Relaxed structures: NaScHgCd

One point defect at a time was put into NaScHgCd: Na-on-Cd antisite; Sc-on-Cd antisite. The perfect cell has 32 atoms. Its lattice was held, and the atoms relaxed.

A neutral Na-on-Cd antisite in NaScHgCd (P4mm), 32-atom cell, relaxed in PBEsol (VASP):
{"group": "I4mm", "cell": {"a": 9.831, "c": 14.92}, "sites": [["Cd", "2a", 0, 0, 0.6107], ["Cd", "4b", 0, 0.5, 0.1109], ["Cd", "8c", 0.2471, 0.2471, 0.6121], ["Hg", "2a", 0, 0, 0.3815], ["Hg", "2a", 0, 0, 0.896], ["Hg", "4b", 0, 0.5, 0.3895], ["Hg", "8c", 0.2488, 0.2488, 0.8866], ["Na", "2a", 0, 0, 0.1418], ["Na", "8d", 0, 0.2462, 0.7516], ["Na", "8d", 0, 0.2645, 0.2543], ["Sc", "8d", 0, 0.2469, 0.4937], ["Sc", "8d", 0, 0.2525, 0.994]]}

A neutral Sc-on-Cd antisite in NaScHgCd (P4mm), 32-atom cell, relaxed in PBEsol (VASP):
{"group": "I4mm", "cell": {"a": 9.831, "c": 14.92}, "sites": [["Cd", "2a", 0, 0, 0.6165], ["Cd", "4b", 0, 0.5, 0.108], ["Cd", "8c", 0.2428, 0.2428, 0.1131], ["Hg", "2a", 0, 0, 0.3662], ["Hg", "2a", 0, 0, 0.8891], ["Hg", "4b", 0, 0.5, 0.394], ["Hg", "8c", 0.25, 0.25, 0.3878], ["Na", "8d", 0, 0.2483, 0.7508], ["Na", "8d", 0, 0.2714, 0.2565], ["Sc", "2a", 0, 0, 0.1331], ["Sc", "8d", 0, 0.2402, 0.4948], ["Sc", "8d", 0, 0.2462, 0.9948]]}
